Monoclinic Co2AgAl5 from first principles

This crystal was modelled from Co2AgCu5 (P2; itself made from Cu by substitution) by replacing Cu by Al.

PBEsol: plane-wave DFT (VASP), gave the structure
PET-OMat-S: machine-learned potential, relaxed for itself

Computing times, on virtual CPUs of a shared Intel Xeon server
Method | k-points | One run
PBEsol (VASP) | 9×7×8 | not given
r2SCAN (VASP) | 9×7×8 | not given
PET-OMat-S | n/a | under 1 s on 1 CPU
PBEsol+DMFT (w2dynamics) | 8×8×6 | 12 min on 8 CPUs
One run is the wall time to compute the 8-atom cell from scratch, at fixed geometry with those k-points, plus any analysis of its bands, orbitals and charges, which differs between methods. DMFT's k-points and times are for primitive cells, which can have fewer atoms, and one run covers its bands and all the iterations of its loop.

The properties listed below are for a state with no moment on Co. The density of states is a broadened average over interpolated bands, and can be 20% or more from the value at the Fermi level itself.

Monoclinic, P2 (No. 3), with a = 4.605 Å, b = 5.378 Å, c = 4.767 Å, β = 112.8°
Co 1d (1/2, 0.000, 1/2), 1c (1/2, 0.716, 0)
Al 1a (0, 0.975, 0), 1a (0, 0.498, 0), 1c (1/2, 0.202, 0), 1b (0, 0.794, 1/2), 1d (1/2, 0.534, 1/2)
Ag 1b (0, 0.280, 1/2)

Formation energy (eV/atom): PBEsol gives −0.183, PET-OMat-S gives −0.177
Volume per atom (Å³): PBEsol gives 13.60, PET-OMat-S gives 14.04
Density of states at E_F (states/eV per atom): PBEsol gives 0.42

It has no band gap in PBEsol, and the states at the Fermi level are mainly Co d. The force field EAM disagrees on the volume per atom, giving 15.31 Å³. Dynamical mean-field theory (PBEsol+DMFT in w2dynamics; U = 7.3 eV and J = 0.88 eV on Co d) describes the paramagnet at 600 K. Such results depend on U and J. The paramagnet is a Fermi liquid. It has a mass enhancement of 1.2 and no large unscreened d moment.

At 0 K, PET-OMat-S finds almost no stiffness against one strain.